Relaxed structures: Ga2AlN3

Films of Ga2AlN3 with (110) faces were cut to different thicknesses. Each has the bulk's composition, and bare surfaces. Indices refer to the conventional cell of the ordered crystal (C2221). On the cubic axes of the simpler crystal in which Al and Ga aren't told apart, (110) is of the type {310}. The in-plane lattice was held at the bulk's, and all atoms relaxed.

The (110) surface of Ga2AlN3 (C2221), 4.2 Å film, relaxed in r2SCAN:
12
Lattice="4.456 0 0 0 7.0431 0 0 0 16.527" pbc="T T F"
N 2.469 3.654 6.415
Ga 3.261 0.221 6.74
Ga 1.245 2.667 7.265
N 4.399 6.019 7.344
Al 3.264 4.595 7.763
N 2.073 1.045 7.941
N 4.301 3.185 8.586
Al 1.036 6.679 8.764
N 2.171 5.255 9.183
Ga 3.473 1.563 9.262
Ga 1.033 4.01 9.787
N 0.241 0.577 10.111

The (110) surface of Ga2AlN3 (C2221), 4.2 Å film, relaxed in PBEsol:
12
Lattice="4.4602 0 0 0 7.0479 0 0 0 16.527" pbc="T T F"
N 2.48 3.614 6.411
Ga 3.301 0.269 6.772
Ga 1.219 2.651 7.25
N 4.414 6.016 7.327
Al 3.253 4.606 7.753
N 2.059 1.044 7.956
N 4.289 3.189 8.571
Al 1.023 6.676 8.774
N 2.184 5.265 9.2
Ga 3.449 1.583 9.277
Ga 1.071 3.965 9.755
N 0.25 0.62 10.116

The (110) surface of Ga2AlN3 (C2221), 8.5 Å film, relaxed in r2SCAN:
24
Lattice="4.456 0 0 0 7.0431 0 0 0 20.7525" pbc="T T F"
N 2.579 3.46 6.433
Ga 3.37 0.502 6.803
N 4.342 6.071 7.23
Ga 1.241 2.675 7.348
Al 3.332 4.557 7.724
N 2.052 1.035 8.006
N 4.419 3.25 8.647
Al 1.039 6.615 8.579
N 2.19 5.256 9.203
Ga 3.329 1.804 9.367
N 4.447 0.331 9.976
Ga 1.081 3.924 10.096
Ga 3.309 5.944 10.657
N 2.219 2.494 10.777
Ga 1.101 1.02 11.385
N 4.418 4.611 11.55
N 2.191 6.618 12.105
Al 3.267 3.253 12.174
N 4.28 1.789 12.747
Al 1.104 5.31 13.028
Ga 3.469 0.15 13.405
N 2.114 3.796 13.522
Ga 1.142 2.323 13.95
N 0.351 6.408 14.319

The (110) surface of Ga2AlN3 (C2221), 8.5 Å film, relaxed in PBEsol:
24
Lattice="4.4602 0 0 0 7.0479 0 0 0 20.7525" pbc="T T F"
N 2.622 3.388 6.434
Ga 3.396 0.565 6.818
N 4.333 6.089 7.205
Ga 1.239 2.667 7.359
Al 3.331 4.562 7.714
N 2.046 1.032 8.024
Al 1.03 6.61 8.57
N 4.42 3.261 8.653
N 2.187 5.249 9.196
Ga 3.326 1.811 9.374
N 4.444 0.33 9.97
Ga 1.077 3.927 10.105
Ga 3.308 5.947 10.647
N 2.214 2.496 10.782
Ga 1.096 1.015 11.379
N 4.417 4.625 11.557
N 2.19 6.613 12.099
Al 3.26 3.265 12.183
N 4.276 1.794 12.729
Al 1.101 5.312 13.039
Ga 3.469 0.16 13.394
N 2.103 3.785 13.547
Ga 1.166 2.261 13.934
N 0.392 6.486 14.318

The (110) surface of Ga2AlN3 (C2221), 12.7 Å film, relaxed in r2SCAN:
36
Lattice="4.456 0 0 0 7.0431 0 0 0 24.978" pbc="T T F"
N 2.585 3.476 6.424
Ga 3.376 0.489 6.811
N 4.361 6.072 7.244
Ga 1.253 2.67 7.323
Al 3.344 4.559 7.722
N 2.06 1.039 8.007
N 4.43 3.234 8.624
Al 1.046 6.625 8.602
N 2.208 5.266 9.204
Ga 3.341 1.797 9.369
N 0.001 0.34 10.007
Ga 1.113 3.904 10.044
Ga 3.302 5.966 10.679
N 2.24 2.493 10.785
Ga 1.09 1.063 11.448
N 4.426 4.569 11.476
N 2.178 6.651 12.132
Al 3.323 3.189 12.157
N 4.406 1.81 12.846
Al 1.095 5.272 12.821
Ga 3.318 0.355 13.53
N 2.198 3.892 13.502
N 0.012 5.968 14.193
Ga 1.074 2.495 14.299
Ga 3.341 4.557 14.934
N 2.229 1.078 14.971
Ga 1.113 6.665 15.609
N 4.436 3.195 15.774
Al 3.274 1.836 16.376
N 2.202 5.227 16.354
N 4.288 0.38 16.971
Al 1.116 3.902 17.256
N 2.133 2.389 17.734
Ga 3.481 5.791 17.656
Ga 1.148 0.929 18.167
N 0.357 4.985 18.554

The (110) surface of Ga2AlN3 (C2221), 12.7 Å film, relaxed in PBEsol:
36
Lattice="4.4602 0 0 0 7.0479 0 0 0 24.978" pbc="T T F"
N 2.626 3.409 6.421
Ga 3.406 0.553 6.823
N 4.354 6.091 7.222
Ga 1.251 2.66 7.328
Al 3.344 4.565 7.71
N 2.056 1.036 8.024
N 4.432 3.242 8.625
Al 1.039 6.622 8.596
N 2.209 5.261 9.196
Ga 3.34 1.801 9.373
N 4.457 0.341 10.008
Ga 1.113 3.905 10.046
Ga 3.3 5.97 10.672
N 2.236 2.494 10.788
Ga 1.087 1.063 11.449
N 4.425 4.574 11.471
N 2.18 6.656 12.127
Al 3.323 3.191 12.16
Al 1.093 5.276 12.818
N 4.41 1.811 12.851
Ga 3.317 0.356 13.529
N 2.195 3.893 13.507
N 0.006 5.973 14.19
Ga 1.07 2.497 14.306
Ga 3.343 4.562 14.932
N 2.227 1.078 14.97
Ga 1.109 6.666 15.605
N 4.439 3.206 15.782
Al 3.269 1.845 16.382
N 2.202 5.225 16.353
N 4.286 0.383 16.954
Al 1.114 3.902 17.268
Ga 3.481 5.807 17.65
N 2.124 2.376 17.756
Ga 1.176 0.866 18.155
N 0.396 5.059 18.557
